Relaxed structures: Ti2Nb3N5

A uniaxial stress strained Ti2Nb3N5 along [100]. Positive strain is tensile. Indices refer to the conventional cell of the ordered crystal (C2/m). On the cubic axes of the simpler crystal in which Ti and Nb aren't told apart, [100] is of the type <332>. The atoms and the rest of the lattice relaxed, so that the only stress is the imposed one.

Ti2Nb3N5 (C2/m), unstable to distortion according to a learned potential, relaxed in PBEsol (VASP):
{"group": "C2/m", "cell": {"a": 10.175, "b": 3.032, "c": 7.483, "beta": 119.73}, "sites": [["N", "2b", 0, 0.5, 0], ["N", "4i", 0.1079, 0, 0.4031], ["N", "4i", 0.2073, 0.5, 0.7957], ["Nb", "2d", 0, 0.5, 0.5], ["Nb", "4i", 0.1013, 0, 0.8957], ["Ti", "4i", 0.1991, 0.5, 0.3025]]}

Ti2Nb3N5 (C2/m), -1% uniaxial strain along [100], relaxed in r2SCAN (VASP):
{"group": "C2/m", "cell": {"a": 10.19, "b": 3.056, "c": 7.56, "beta": 119.67}, "sites": [["N", "2b", 0, 0.5, 0], ["N", "4i", 0.1074, 0, 0.4013], ["N", "4i", 0.2079, 0.5, 0.7933], ["Nb", "2d", 0, 0.5, 0.5], ["Nb", "4i", 0.1045, 0, 0.8972], ["Ti", "4i", 0.1999, 0.5, 0.3031]]}

Ti2Nb3N5 (C2/m), -1% uniaxial strain along [100], relaxed in PBEsol (VASP):
{"group": "C2/m", "cell": {"a": 10.073, "b": 3.043, "c": 7.495, "beta": 119.52}, "sites": [["N", "2b", 0, 0.5, 0], ["N", "4i", 0.1068, 0, 0.4016], ["N", "4i", 0.2067, 0.5, 0.7945], ["Nb", "2d", 0, 0.5, 0.5], ["Nb", "4i", 0.1027, 0, 0.8977], ["Ti", "4i", 0.1998, 0.5, 0.3037]]}

Ti2Nb3N5 (C2/m), +1% uniaxial strain along [100], relaxed in r2SCAN (VASP):
{"group": "C2/m", "cell": {"a": 10.396, "b": 3.037, "c": 7.502, "beta": 119.86}, "sites": [["N", "2b", 0, 0.5, 0], ["N", "4i", 0.1118, 0, 0.407], ["N", "4i", 0.2109, 0.5, 0.7995], ["Nb", "2d", 0, 0.5, 0.5], ["Nb", "4i", 0.0981, 0, 0.8878], ["Ti", "4i", 0.1976, 0.5, 0.2996]]}

Ti2Nb3N5 (C2/m), +1% uniaxial strain along [100], relaxed in PBEsol (VASP):
{"group": "C2/m", "cell": {"a": 10.277, "b": 3.022, "c": 7.472, "beta": 119.95}, "sites": [["N", "2b", 0, 0.5, 0], ["N", "4i", 0.1087, 0, 0.4041], ["N", "4i", 0.2078, 0.5, 0.7966], ["Nb", "2d", 0, 0.5, 0.5], ["Nb", "4i", 0.1005, 0, 0.8942], ["Ti", "4i", 0.1986, 0.5, 0.3015]]}

Ti2Nb3N5 (C2/m), +2% uniaxial strain along [100], relaxed in r2SCAN (VASP):
{"group": "C2/m", "cell": {"a": 10.5, "b": 3.027, "c": 7.488, "beta": 120.01}, "sites": [["N", "2b", 0, 0.5, 0], ["N", "4i", 0.113, 0, 0.4082], ["N", "4i", 0.2115, 0.5, 0.8009], ["Nb", "2d", 0, 0.5, 0.5], ["Nb", "4i", 0.0969, 0, 0.8855], ["Ti", "4i", 0.1972, 0.5, 0.2985]]}

Ti2Nb3N5 (C2/m), +2% uniaxial strain along [100], relaxed in PBEsol (VASP):
{"group": "C2/m", "cell": {"a": 10.379, "b": 3.01, "c": 7.467, "beta": 120.16}, "sites": [["N", "2b", 0, 0.5, 0], ["N", "4i", 0.1096, 0, 0.4051], ["N", "4i", 0.2082, 0.5, 0.7975], ["Nb", "2d", 0, 0.5, 0.5], ["Nb", "4i", 0.0996, 0, 0.8927], ["Ti", "4i", 0.198, 0.5, 0.3006]]}

Ti2Nb3N5 (C2/m), +2% uniaxial strain along [100], other dimensions held, relaxed in r2SCAN (VASP):
{"group": "C2/m", "cell": {"a": 10.499, "b": 3.047, "c": 7.568, "beta": 120.32}, "sites": [["N", "2b", 0, 0.5, 0], ["N", "4i", 0.1114, 0, 0.4063], ["N", "4i", 0.2108, 0.5, 0.799], ["Nb", "2d", 0, 0.5, 0.5], ["Nb", "4i", 0.0988, 0, 0.8882], ["Ti", "4i", 0.1981, 0.5, 0.3]]}

Ti2Nb3N5 (C2/m), +2% uniaxial strain along [100], other dimensions held, relaxed in PBEsol (VASP):
{"group": "C2/m", "cell": {"a": 10.379, "b": 3.032, "c": 7.52, "beta": 120.22}, "sites": [["N", "2b", 0, 0.5, 0], ["N", "4i", 0.1086, 0, 0.4039], ["N", "4i", 0.2077, 0.5, 0.7966], ["Nb", "2d", 0, 0.5, 0.5], ["Nb", "4i", 0.1006, 0, 0.8942], ["Ti", "4i", 0.1988, 0.5, 0.3017]]}
